Crystal record: MgVGaO4 (Imma)

The starting structure is a calculated one from the Alexandria database (agm005062264).

How was it computed?
r2SCAN: meta-GGA DFT (VASP), gave the structure
PBEsol: plane-wave DFT (VASP), relaxed for itself
MACE-MPA-0: machine-learned potential, relaxed for itself

Computing times, on virtual CPUs of a shared Intel Xeon server
Method | k-points | One run
r2SCAN (VASP) | 8×8×8 | 11 min on 16 CPUs
PBEsol (VASP) | 8×8×8 | 2.8 min on 12 CPUs
r2SCAN+rVV10 (VASP) | 8×8×8 | 19 min on 16 CPUs
HSE06 (VASP) | 4×4×4 | 3.7 h on 16 CPUs
MACE-MPA-0 | n/a | under 1 s on 1 CPU
One run is the wall time to compute the 14-atom cell from scratch, at fixed geometry with those k-points, plus any analysis of its bands, orbitals and charges, which differs between methods.

r2SCAN often misses the gap of magnetic compounds like this one. Optical values are for the mean permittivity over polarisations, from direct transitions, broadened by 0.1 eV or more, and lack excitons, local fields and phonons. They have a k-mesh of their own (12×12×12), which can leave them a few per cent off. In tests on transparent crystals, the index at 589 nm was typically 11% too high in PBEsol and 6% too high in r2SCAN. Where d or f shells are partly filled, semilocal DFT can put their empty levels several eV too low, or make an insulator a metal, and the spectrum is then far off. Bulk MgVGaO4 was computed with parallel spins. At its relaxed geometry under PBEsol, one antiparallel start ends within 15 meV per magnetic atom, so the true order is left open.

Where are the atoms?
The crystal is orthorhombic (Imma). Its primitive cell in fractional coordinates:
a, b, c = 5.895, 5.895, 5.895 Å; α, β, γ = 120.16°, 120.85°, 89.13°
O 0.748 0.2393 0.5087
O 0.252 0.7607 0.4913
O 0.2306 0.2393 0.9913
O 0.7694 0.7607 0.0087
O 0.7525 0.243 0.9905
O 0.2475 0.757 0.0095
O 0.7525 0.762 0.5095
O 0.2475 0.238 0.4905
Mg 0 0.5 0
Mg 0 0 0.5
V 0.5 0 0.5
V 0 0 0
Ga 0.3819 0.6319 0.75
Ga 0.6181 0.3681 0.25

What does the calculation predict?
Method | Formation energy (eV/atom) | Spin moment per atom (μB) | Volume per atom (Å³) | Reflectance at 589 nm (%)
r2SCAN | −2.610 | 0.29 | 10.27 | 10.7
PBEsol | −2.364 | 0.28 | 10.20 | 12.0
MACE-MPA-0 | n/a | n/a | 10.76 | n/a

It has no band gap in r2SCAN, and the states at the Fermi level are mainly V d. PBEsol+DMFT in the program w2dynamics has no result, as its self-consistent loop didn't settle.

What is known of its stability?
At 0 K, MACE-MPA-0 finds no imaginary vibration at the zone centre.